Relaxed structures: ZrTiN2O

Biaxial strain was applied to ZrTiN2O in the (001) plane. Positive strain is tensile. Indices refer to the conventional cell of the ordered crystal (Cc). The atoms and the rest of the lattice relaxed, so that the only stress is the imposed one.

ZrTiN2O (Cc), -1% biaxial strain in the (001) plane, relaxed in PBE:
{"group": "Cc", "cell": {"a": 8.998, "b": 5.361, "c": 5.776, "beta": 123.09}, "sites": [["N", "4a", 0.1503, 0.3755, 0.2456], ["N", "4a", 0.4747, 0.4531, 0.2247], ["O", "4a", 0.3502, 0.0704, 0.7773], ["Ti", "4a", 0.4084, 0.2748, 0.4281], ["Zr", "4a", 0.1163, 0.2691, 0.5744]]}

ZrTiN2O (Cc), -2% biaxial strain in the (001) plane, relaxed in PBE:
{"group": "Cc", "cell": {"a": 8.907, "b": 5.307, "c": 5.801, "beta": 122.55}, "sites": [["N", "4a", 0.1507, 0.3758, 0.2461], ["N", "4a", 0.4745, 0.4529, 0.2242], ["O", "4a", 0.3504, 0.0704, 0.7786], ["Ti", "4a", 0.4083, 0.2752, 0.4284], ["Zr", "4a", 0.1161, 0.2693, 0.5728]]}

ZrTiN2O (Cc), -3% biaxial strain in the (001) plane, relaxed in PBE:
{"group": "Cc", "cell": {"a": 8.816, "b": 5.253, "c": 5.831, "beta": 122.01}, "sites": [["N", "4a", 0.0259, 0.0471, 0.2766], ["N", "4a", 0.349, 0.124, 0.2535], ["O", "4a", 0.1495, 0.4296, 0.7195], ["Ti", "4a", 0.0916, 0.2243, 0.0715], ["Zr", "4a", 0.384, 0.2304, 0.9289]]}

ZrTiN2O (Cc), -3% biaxial strain in the (001) plane, other dimensions held, relaxed in PBE:
{"group": "Cc", "cell": {"a": 8.816, "b": 5.253, "c": 5.702, "beta": 122.84}, "sites": [["N", "4a", 0.1503, 0.3735, 0.2463], ["N", "4a", 0.4735, 0.4519, 0.2241], ["O", "4a", 0.3518, 0.0696, 0.7699], ["Ti", "4a", 0.4076, 0.2728, 0.431], ["Zr", "4a", 0.1168, 0.2677, 0.5787]]}
